Relaxed structures: Ga3Al2P5

A uniaxial stress strained Ga3Al2P5 along [100]. Positive strain is tensile. Indices refer to the conventional cell of the ordered crystal (Cm). On the cubic axes of the simpler crystal in which Al and Ga aren't told apart, [100] is of the type <332>. The atoms and the rest of the lattice relaxed, so that the only stress is the imposed one.

Ga3Al2P5 (Cm), relaxed in LDA (VASP):
{"group": "Cm", "cell": {"a": 12.701, "b": 3.83, "c": 9.379, "beta": 119.51}, "sites": [["Al", "2a", 0.0001, 0, 0.0008], ["Al", "2a", 0.3994, 0, 0.5989], ["Ga", "2a", 0.1, 0.5, 0.4008], ["Ga", "2a", 0.2001, 0, 0.8], ["Ga", "2a", 0.3002, 0.5, 0.1993], ["P", "2a", 0.0003, 0, 0.2517], ["P", "2a", 0.1006, 0.5, 0.6506], ["P", "2a", 0.2006, 0, 0.0498], ["P", "2a", 0.299, 0.5, 0.4481], ["P", "2a", 0.3997, 0, 0.85]]}

Ga3Al2P5 (Cm), -1% uniaxial strain along [100], relaxed in LDA (VASP):
{"group": "Cm", "cell": {"a": 12.574, "b": 3.835, "c": 9.372, "beta": 119.12}, "sites": [["Al", "2a", 0.3989, 0, 0.5986], ["Al", "2a", 0.4996, 0.5, 0.0006], ["Ga", "2a", 0.0995, 0.5, 0.4007], ["Ga", "2a", 0.1996, 0, 0.7998], ["Ga", "2a", 0.2997, 0.5, 0.1989], ["P", "2a", 0.0009, 0, 0.2521], ["P", "2a", 0.101, 0.5, 0.6509], ["P", "2a", 0.201, 0, 0.05], ["P", "2a", 0.2995, 0.5, 0.4481], ["P", "2a", 0.4003, 0, 0.8502]]}

Ga3Al2P5 (Cm), -2% uniaxial strain along [100], relaxed in LDA (VASP):
{"group": "Cm", "cell": {"a": 12.447, "b": 3.84, "c": 9.367, "beta": 118.73}, "sites": [["Al", "2a", 0.3983, 0, 0.5983], ["Al", "2a", 0.4991, 0.5, 0.0005], ["Ga", "2a", 0.0991, 0.5, 0.4007], ["Ga", "2a", 0.1991, 0, 0.7996], ["Ga", "2a", 0.2992, 0.5, 0.1986], ["P", "2a", 0.0015, 0, 0.2524], ["P", "2a", 0.1014, 0.5, 0.6512], ["P", "2a", 0.2015, 0, 0.0502], ["P", "2a", 0.3, 0.5, 0.4482], ["P", "2a", 0.4009, 0, 0.8504]]}

Ga3Al2P5 (Cm), -3% uniaxial strain along [100], relaxed in LDA (VASP):
{"group": "Cm", "cell": {"a": 12.32, "b": 3.845, "c": 9.363, "beta": 118.34}, "sites": [["Al", "2a", 0.3976, 0, 0.5979], ["Al", "2a", 0.4985, 0.5, 0.0003], ["Ga", "2a", 0.0986, 0.5, 0.4006], ["Ga", "2a", 0.1986, 0, 0.7994], ["Ga", "2a", 0.2987, 0.5, 0.1982], ["P", "2a", 0.0021, 0, 0.2528], ["P", "2a", 0.1019, 0.5, 0.6515], ["P", "2a", 0.2019, 0, 0.0504], ["P", "2a", 0.3006, 0.5, 0.4483], ["P", "2a", 0.4016, 0, 0.8506]]}

Ga3Al2P5 (Cm), -3% uniaxial strain along [100], other dimensions held, relaxed in LDA (VASP):
{"group": "Cm", "cell": {"a": 12.32, "b": 3.83, "c": 9.312, "beta": 118.77}, "sites": [["Al", "2a", 0.3979, 0, 0.5981], ["Al", "2a", 0.4987, 0.5, 0.0004], ["Ga", "2a", 0.0987, 0.5, 0.4005], ["Ga", "2a", 0.1987, 0, 0.7994], ["Ga", "2a", 0.2988, 0.5, 0.1983], ["P", "2a", 0.0019, 0, 0.2527], ["P", "2a", 0.1017, 0.5, 0.6514], ["P", "2a", 0.2018, 0, 0.0503], ["P", "2a", 0.3004, 0.5, 0.4483], ["P", "2a", 0.4013, 0, 0.8506]]}
